Crystal record: Li3Mn3AgO6 (P1)

The starting structure is that of Li4Cu3O6 (Cm), with Cu replaced by Mn, and the Li on one of its sites replaced by Ag.

VASP relaxed the atoms and the lattice in PBE+U, with PBE PAW potentials (Li_sv, O, Mn_pv, Ag), a 520 eV cutoff, Gaussian smearing of 0.05 eV, U = 3.9 eV on Mn d and 4×4×4 k-points along the computed cell's own vectors. r2SCAN was run once at that geometry, with no U, from the same starting spins. The spins are collinear and spin–orbit coupling is left out, so no moment has an orbital part. An atom's moment is the part within a sphere round it, so the atoms' moments needn't add up to the cell's. In a test, such moments on V to Ni lay typically 0.2 to 0.4 μB from measured ordered moments. In a test, a search of spin orders like the one below ended with antiparallel spins for three in four known antiferromagnets, and with parallel ones for seven in eight ferromagnets.

Computing times, on virtual CPUs of a shared Intel Xeon server
Method | k-points | Work | Runs | Total CPU time
PBE+U (VASP) | 4×4×4 | 1 cell of 26 atoms, relaxed | 11 | 9.7 h
r2SCAN (VASP) | 4×4×4 | 1 cell of 26 atoms, fixed geometry | 1 | 2.1 h
A total includes any relaxation, mostly from another method's geometry, and further runs for band edges, spin states, other properties or references, whose cells and meshes can differ.

The atoms moved far, or the cell changed much in shape, as it relaxed. So its bonds may not be those of the starting structure. The relaxed crystal lies within 0.1 Å of the higher symmetry Cm. In a test of crystals so near a higher symmetry, about one in twenty had stopped over 1 meV per atom short of its minimum. The PBE+U formation energy is against the pure elements, each relaxed by the same method but with no U on Mn. It includes the fitted corrections of Wang et al. (2021) that the Materials Project uses: −0.687 eV for each O and −1.668 eV for each Mn. In a test on known compounds, such values lay typically 0.05 eV per atom from measured enthalpies, and over 0.18 in one case of ten. It doesn't show whether the crystal is stable against other compounds.

Net spin moment of the 26-atom cell: PBE+U gives 0.00 μB, r2SCAN gives 0.00 μB
Formation energy: PBE+U gives −1.828 eV/atom
Volume: PBE+U gives 11.68 Å³ per atom

In PBE+U the state given has antiparallel spins that cancel, and a gap at the computed k-points. Its spins started with sizes of 5 μB on Mn. The crystal was first relaxed from a start with parallel spins, and two other patterns of signs were then tried at that geometry. The lower lay 24 meV per atom of Mn below the first state, so it was relaxed in its turn and is the one given. The first had parallel spins, with a net moment of 26.00 μB for this cell. An order that wasn't tried may lie lower. The relaxation kept the symmetry of the atoms and their starting spins. Any distortions of under 0.02 Å were then averaged out. The crystal started in the space group Cm and ended in P1. That change may belong to this one state at 0 K, and need not be seen in a sample.

The crystal is triclinic (P1). Its 26-atom cell in POSCAR format:
Li3Mn3AgO6
1.0
5.4324 -4.4367 -0.5138
5.4272 4.4299 -0.5093
-4.2915 0.0059 6.7136
Li O Mn Ag
6 12 6 2
Direct
0.3107 0.3117 0.8893
0.3466 0.7238 0.1322
0.6345 0.9579 0.8582
0.685 0.6847 0.4473
0.7244 0.3475 0.1321
0.9588 0.636 0.8595
0.2372 0.5946 0.8317
0.0807 0.0827 0.6989
0.0903 0.7151 0.1637
0.3846 0.7568 0.6602
0.4455 0.4444 0.2196
0.7577 0.3858 0.6602
0.2901 0.2863 0.3721
0.5935 0.2369 0.8315
0.5875 0.9364 0.3497
0.8671 0.8686 0.7512
0.9374 0.5874 0.3507
0.7158 0.0907 0.1619
0.135 0.8076 0.7135
0.2005 0.5276 0.301
0.4838 0.4818 0.72
0.5292 0.1978 0.2984
0.8068 0.1373 0.7151
0.8533 0.8548 0.2698
0.0021 0.3162 0.4915
0.314 0.0019 0.4905

Spin moments in μB, in the same order of atoms:
PBE+U: 0.00 0.00 0.00 0.00 0.00 0.00 0.01 −0.02 0.00 −0.07 0.00 0.09 0.03 0.04 −0.08 0.00 0.05 −0.04 3.84 −3.86 4.54 3.84 −3.83 −4.54 −0.01 0.00
r2SCAN: 0.00 0.00 0.00 0.00 0.00 0.00 0.06 −0.03 −0.05 −0.05 0.00 0.10 0.04 0.03 −0.10 0.00 0.03 −0.03 3.69 −3.70 4.40 3.68 −3.67 −4.41 0.00 −0.01